Relaxed structures: K2Sb2Al2O7

In K2Sb2Al2O7, every K atom was replaced by Rb or Cs. Each began in the structure of K2Sb2Al2O7, and the atoms and the lattice relaxed within its symmetry.

K2Sb2Al2O7 (P-3m1), relaxed in PBEsol (VASP):
{"group": "P-3m1", "cell": {"a": 5.656, "c": 8.07}, "sites": [["Al", "2c", 0, 0, 0.2133], ["K", "2d", "1/3", "2/3", 0.4098], ["O", "1a", 0, 0, 0], ["O", "6i", 0.1688, 0.3375, 0.7071], ["Sb", "2d", "1/3", "2/3", 0.8451]]}

K2Sb2Al2O7 (P-3m1), relaxed in r2SCAN+rVV10 (VASP):
{"group": "P-3m1", "cell": {"a": 5.639, "c": 7.918}, "sites": [["Al", "2c", 0, 0, 0.2163], ["K", "2d", "1/3", "2/3", 0.407], ["O", "1a", 0, 0, 0], ["O", "6i", 0.169, 0.338, 0.7055], ["Sb", "2d", "1/3", "2/3", 0.8452]]}

Rb2Sb2Al2O7 (P-3m1), relaxed in PBEsol (VASP):
{"group": "P-3m1", "cell": {"a": 5.687, "c": 8.382}, "sites": [["Al", "2c", 0, 0, 0.2051], ["O", "1a", 0, 0, 0], ["O", "6i", 0.168, 0.3361, 0.7174], ["Rb", "2d", "1/3", "2/3", 0.4072], ["Sb", "2d", "1/3", "2/3", 0.8482]]}

Rb2Sb2Al2O7 (P-3m1), relaxed in r2SCAN+rVV10 (VASP):
{"group": "P-3m1", "cell": {"a": 5.671, "c": 8.278}, "sites": [["Al", "2c", 0, 0, 0.2065], ["O", "1a", 0, 0, 0], ["O", "6i", 0.1683, 0.3365, 0.7176], ["Rb", "2d", "1/3", "2/3", 0.407], ["Sb", "2d", "1/3", "2/3", 0.8491]]}

Cs2Sb2Al2O7 (P-3m1), relaxed in PBEsol (VASP):
{"group": "P-3m1", "cell": {"a": 5.724, "c": 8.867}, "sites": [["Al", "2c", 0, 0, 0.1936], ["Cs", "2d", "1/3", "2/3", 0.4037], ["O", "1a", 0, 0, 0], ["O", "6i", 0.1672, 0.3345, 0.7324], ["Sb", "2d", "1/3", "2/3", 0.8537]]}

Cs2Sb2Al2O7 (P-3m1), relaxed in r2SCAN+rVV10 (VASP):
{"group": "P-3m1", "cell": {"a": 5.711, "c": 8.799}, "sites": [["Al", "2c", 0, 0, 0.1939], ["Cs", "2d", "1/3", "2/3", 0.4051], ["O", "1a", 0, 0, 0], ["O", "6i", 0.1675, 0.3349, 0.7338], ["Sb", "2d", "1/3", "2/3", 0.8552]]}

Rb2Sb2Al2O7 (P-3m1), held on the lattice of K2Sb2Al2O7, relaxed in PBEsol (VASP):
{"group": "P-3m1", "cell": {"a": 5.656, "c": 8.07}, "sites": [["Al", "2c", 0, 0, 0.2117], ["O", "1a", 0, 0, 0], ["O", "6i", 0.169, 0.3379, 0.7115], ["Rb", "2d", "1/3", "2/3", 0.4041], ["Sb", "2d", "1/3", "2/3", 0.8495]]}

Rb2Sb2Al2O7 (P-3m1), held on the lattice of K2Sb2Al2O7, relaxed in r2SCAN+rVV10 (VASP):
{"group": "P-3m1", "cell": {"a": 5.639, "c": 7.918}, "sites": [["Al", "2c", 0, 0, 0.2144], ["O", "1a", 0, 0, 0], ["O", "6i", 0.1692, 0.3385, 0.7107], ["Rb", "2d", "1/3", "2/3", 0.4012], ["Sb", "2d", "1/3", "2/3", 0.8504]]}
